Relaxed structures: MgGeAs2

In MgGeAs2, one Ge atom in 8 was replaced by Mo or Ru. All runs used one cell of 32 atoms, in which the atoms and the lattice relaxed.

MgGeAs2 (I-42d), relaxed in HISS+SOC:
{"group": "I-42d", "cell": {"a": 5.939, "c": 11.037}, "sites": [["As", "8d", 0.2224, 0.25, 0.625], ["Ge", "4b", 0, 0, 0.5], ["Mg", "4a", 0, 0, 0]]}

Mo substituting for Ge in MgGeAs2 (I-42d), 1 in 8, relaxed in r2SCAN:
{"group": "I-4", "cell": {"a": 8.413, "c": 22.398}, "sites": [["As", "8g", 0.0063, 0.2407, 0.0609], ["As", "8g", 0.009, 0.7373, 0.312], ["As", "8g", 0.0134, 0.2351, 0.5634], ["As", "8g", 0.0225, 0.732, 0.8122], ["Ge", "2a", 0, 0, 0], ["Ge", "2b", 0, 0, 0.5], ["Ge", "2c", 0, 0.5, 0.25], ["Ge", "8g", 0.2432, 0.7443, 0.3768], ["Mg", "4e", 0, 0, 0.2495], ["Mg", "4f", 0, 0.5, 0.5027], ["Mg", "8g", 0.2461, 0.251, 0.8735], ["Mo", "2d", 0, 0.5, 0.75]]}

Mo substituting for Ge in MgGeAs2 (I-42d), 1 in 8, relaxed in PBEsol:
{"group": "I-4", "cell": {"a": 8.423, "c": 22.243}, "sites": [["As", "8g", 0.0033, 0.2409, 0.0611], ["As", "8g", 0.0084, 0.7373, 0.312], ["As", "8g", 0.0132, 0.235, 0.5636], ["As", "8g", 0.0265, 0.7313, 0.8112], ["Ge", "2a", 0, 0, 0], ["Ge", "2b", 0, 0, 0.5], ["Ge", "2c", 0, 0.5, 0.25], ["Ge", "8g", 0.2419, 0.743, 0.3773], ["Mg", "4e", 0, 0, 0.2495], ["Mg", "4f", 0, 0.5, 0.5029], ["Mg", "8g", 0.2434, 0.2527, 0.872], ["Mo", "2d", 0, 0.5, 0.75]]}

Mo substituting for Ge in MgGeAs2 (I-42d), 1 in 8, relaxed in HISS+SOC:
{"group": "I-4", "cell": {"a": 8.373, "c": 22.311}, "sites": [["As", "8g", 0.0092, 0.2399, 0.0607], ["As", "8g", 0.0099, 0.7361, 0.3121], ["As", "8g", 0.0138, 0.2336, 0.5634], ["As", "8g", 0.0241, 0.732, 0.8131], ["Ge", "2a", 0, 0, 0], ["Ge", "2b", 0, 0, 0.5], ["Ge", "2c", 0, 0.5, 0.25], ["Ge", "8g", 0.2428, 0.7452, 0.3768], ["Mg", "4e", 0, 0, 0.2497], ["Mg", "4f", 0, 0.5, 0.503], ["Mg", "8g", 0.2462, 0.2495, 0.8738], ["Mo", "2d", 0, 0.5, 0.75]]}

Ru substituting for Ge in MgGeAs2 (I-42d), 1 in 8, relaxed in r2SCAN:
{"group": "I-4", "cell": {"a": 8.41, "c": 22.237}, "sites": [["As", "8g", 0.0082, 0.237, 0.0631], ["As", "8g", 0.0129, 0.2375, 0.5623], ["As", "8g", 0.0136, 0.7377, 0.3123], ["As", "8g", 0.0163, 0.7293, 0.8104], ["Ge", "2a", 0, 0, 0], ["Ge", "2b", 0, 0, 0.5], ["Ge", "2c", 0, 0.5, 0.25], ["Ge", "8g", 0.2488, 0.2496, 0.1242], ["Mg", "4e", 0, 0, 0.2496], ["Mg", "4f", 0, 0.5, 0.0004], ["Mg", "8g", 0.2463, 0.7486, 0.6268], ["Ru", "2d", 0, 0.5, 0.75]]}

Ru substituting for Ge in MgGeAs2 (I-42d), 1 in 8, relaxed in PBEsol:
{"group": "I-4", "cell": {"a": 8.422, "c": 22.09}, "sites": [["As", "8g", 0.0065, 0.237, 0.0633], ["As", "8g", 0.0128, 0.2378, 0.5622], ["As", "8g", 0.0141, 0.738, 0.3122], ["As", "8g", 0.0175, 0.7278, 0.8099], ["Ge", "2a", 0, 0, 0], ["Ge", "2b", 0, 0, 0.5], ["Ge", "2c", 0, 0.5, 0.25], ["Ge", "8g", 0.2484, 0.2494, 0.124], ["Mg", "4e", 0, 0, 0.2491], ["Mg", "4f", 0, 0.5, 0.0007], ["Mg", "8g", 0.2451, 0.7479, 0.6277], ["Ru", "2d", 0, 0.5, 0.75]]}

Ru substituting for Ge in MgGeAs2 (I-42d), 1 in 8, relaxed in HISS+SOC:
{"group": "I-4", "cell": {"a": 8.379, "c": 22.115}, "sites": [["As", "8g", 0.0105, 0.2359, 0.063], ["As", "8g", 0.0137, 0.2363, 0.5623], ["As", "8g", 0.0142, 0.7364, 0.3124], ["As", "8g", 0.0178, 0.7297, 0.8109], ["Ge", "2a", 0, 0, 0], ["Ge", "2b", 0, 0, 0.5], ["Ge", "2c", 0, 0.5, 0.25], ["Ge", "8g", 0.2493, 0.2502, 0.1243], ["Mg", "4e", 0, 0, 0.2498], ["Mg", "4f", 0, 0.5, 0.0004], ["Mg", "8g", 0.2472, 0.7485, 0.6266], ["Ru", "2d", 0, 0.5, 0.75]]}
